PbZn3Se4 (R3m)

This crystal was derived from MgZn3Se4 (R3m; itself made from ZnSe by substitution) by replacing Mg by Pb.

HSE06: hybrid DFT (our DFT code), gave the structure
r2SCAN: meta-GGA DFT (our DFT code), relaxed for itself
HISS+SOC: hybrid DFT (our DFT code), relaxed for itself

Computing times, on virtual CPUs of a shared AMD EPYC server
Method | k-points | One run
HSE06 (our DFT code) | 7×7×7 | 62 s on 12 CPUs
HSE06 (VASP) | 4×4×4 | not given
r2SCAN (our DFT code) | 7×7×7 | 1.8 min on 1 CPU
SCAN (VASP) | 7×7×7 | not given
HISS+SOC (our DFT code) | 4×4×4 | 3.7 min on 12 CPUs
One run is the wall time to compute the 8-atom cell from scratch, at fixed geometry with those k-points, plus any analysis of its bands, orbitals and charges, which differs between methods. Semilocal runs correct the energies, forces and stresses of HSE06 (VASP) and HISS+SOC (our DFT code) for a coarse k-mesh, and a single run's time leaves them out.

A machine-learned potential finds that this structure, once disturbed, distorts and gains at least 44 meV per atom. HISS is a doubly range-separated hybrid on PBE, with exact exchange only at middle range.

data_PbZn3Se4
_symmetry_space_group_name_H-M 'R3m'
_symmetry_Int_Tables_number 160
_cell_length_a 4.085
_cell_length_b 4.085
_cell_length_c 43.975
_cell_angle_alpha 90
_cell_angle_beta 90
_cell_angle_gamma 120
loop_
_atom_site_label
_atom_site_fract_x
_atom_site_fract_y
_atom_site_fract_z
Pb1 0 0 0.4988
Zn1 0 0 0.9998
Zn2 0 0 0.7406
Zn3 0 0 0.2592
Se1 0 0 0.6831
Se2 0 0 0.4249
Se3 0 0 0.2014
Se4 0 0 0.9421

Property | Method and value
Band gap (eV) | HSE06 gives 1.41, r2SCAN gives 0.93, HISS+SOC gives 1.30
Formation energy (eV/atom) | HSE06 gives −0.710, r2SCAN gives −0.705
Volume per atom (Å³) | HSE06 gives 26.47, r2SCAN gives 26.04, HISS+SOC gives 25.97
Harmonic-mean electron mass (m_e) | r2SCAN gives 0.618, HISS+SOC gives 0.654
Harmonic-mean hole mass (m_e) | HISS+SOC gives 0.47

In HSE06 the gap is indirect; the conduction edge is mainly Pb p and Se p. Local-orbital LDA in the program CP2K disagrees on the band gap, giving 0.45 eV.

At 0 K, PBEsol in our DFT code finds a vibration that is very soft or unstable.